Computed properties of ZnFeTe2 (P-3m1)

ZnFeTe2 was derived from MnFeTe2 (P-3m1; itself made from MnTe by substitution) by replacing Mn by Zn.

How was it computed?
We optimised the atoms and lattice with plane-wave PBEsol in VASP, keeping the symmetry. We then ran LAK (VASP) on the result. For comparison we relaxed it with the machine-learned potential PET-OMat-S.

Computing times, on virtual CPUs of a shared server
Method | k-points | One run
PBEsol (VASP) | 10×10×7 | 56 s on 1 CPU
LAK (VASP) | 10×10×7 | 3.8 min on 2 CPUs
PET-OMat-S | n/a | under 1 s on 1 CPU
One run is the wall time to compute the 4-atom cell from scratch, at fixed geometry with those k-points, plus any analysis of its bands, orbitals and charges, which differs between methods.

The density of states is a broadened average over interpolated bands, and can be 20% or more from the value at the Fermi level itself. The properties listed below are for a state with no moment on Fe. The Fermi velocity is from interpolated bands, which at times puts it 10 to 20% too low.

Where are the atoms?
The crystal is trigonal (P-3m1). Its primitive cell in POSCAR format:
ZnFeTe2
1.0
4.17 0 0
-2.085 3.6113 0
0 0 5.1325
Zn Fe Te
1 1 2
Direct
0 0 0
0 0 0.5
0.3333 0.6667 0.2909
0.6667 0.3333 0.7091

What does the calculation predict?
Formation energy (eV/atom): PBEsol gives −0.055, PET-OMat-S gives −0.007
Volume per atom (Å³): PBEsol gives 19.32, PET-OMat-S gives 20.20
Bulk modulus (GPa): PET-OMat-S gives 64
Density of states at E_F (states/eV per atom): PBEsol gives 0.35, LAK gives 0.22
Highest phonon at Γ (cm⁻¹): PBEsol gives 226, PET-OMat-S gives 188
Mean Fermi velocity (10⁵ m/s): PBEsol gives 4.4, LAK gives 4.7

It has no band gap in PBEsol, and the states at the Fermi level are mainly Fe d.

What is known of its stability?
At 0 K, PBEsol finds no imaginary vibration at the zone centre.